Relaxed structures: Ba2TiSnO6

Biaxial strain was applied to Ba2TiSnO6 in the (110) plane. Positive strain is tensile. The atoms and the rest of the lattice relaxed, so that the only stress is the imposed one.

Ba2TiSnO6 (P4/mmm), unstable to distortion according to a learned potential, relaxed in LDA (VASP):
{"group": "P4/mmm", "cell": {"a": 4.033, "c": 8.032}, "sites": [["Ba", "2h", 0.5, 0.5, 0.2424], ["O", "2e", 0, 0.5, 0.5], ["O", "2f", 0, 0.5, 0], ["O", "2g", 0, 0, 0.2405], ["Sn", "1b", 0, 0, 0.5], ["Ti", "1a", 0, 0, 0]]}

Ba2TiSnO6 (P4/mmm), -1% biaxial strain in the (110) plane, relaxed in LDA (VASP):
{"group": "Cmmm", "cell": {"a": 5.647, "b": 5.74, "c": 7.952}, "sites": [["Ba", "4l", 0, 0.5, 0.2427], ["O", "4e", 0.25, 0.25, 0], ["O", "4f", 0.25, 0.25, 0.5], ["O", "4k", 0, 0, 0.2407], ["Sn", "2d", 0, 0, 0.5], ["Ti", "2a", 0, 0, 0]]}

Ba2TiSnO6 (P4/mmm), -2% biaxial strain in the (110) plane, relaxed in LDA (VASP):
{"group": "Cmmm", "cell": {"a": 5.59, "b": 5.778, "c": 7.871}, "sites": [["Ba", "4l", 0, 0.5, 0.2429], ["O", "4e", 0.25, 0.25, 0], ["O", "4f", 0.25, 0.25, 0.5], ["O", "4k", 0, 0, 0.241], ["Sn", "2d", 0, 0, 0.5], ["Ti", "2a", 0, 0, 0]]}

Ba2TiSnO6 (P4/mmm), -3% biaxial strain in the (110) plane, relaxed in LDA (VASP):
{"group": "Cmmm", "cell": {"a": 5.533, "b": 5.818, "c": 7.791}, "sites": [["Ba", "4l", 0, 0.5, 0.2431], ["O", "4e", 0.25, 0.25, 0], ["O", "4f", 0.25, 0.25, 0.5], ["O", "4k", 0, 0, 0.2412], ["Sn", "2d", 0, 0, 0.5], ["Ti", "2a", 0, 0, 0]]}

Ba2TiSnO6 (P4/mmm), -3% biaxial strain in the (110) plane, other dimensions held, relaxed in LDA (VASP):
{"group": "Cmmm", "cell": {"a": 5.533, "b": 5.704, "c": 7.791}, "sites": [["Ba", "4l", 0, 0.5, 0.2433], ["O", "4e", 0.25, 0.25, 0], ["O", "4f", 0.25, 0.25, 0.5], ["O", "4k", 0, 0, 0.2412], ["Sn", "2d", 0, 0, 0.5], ["Ti", "2a", 0, 0, 0]]}
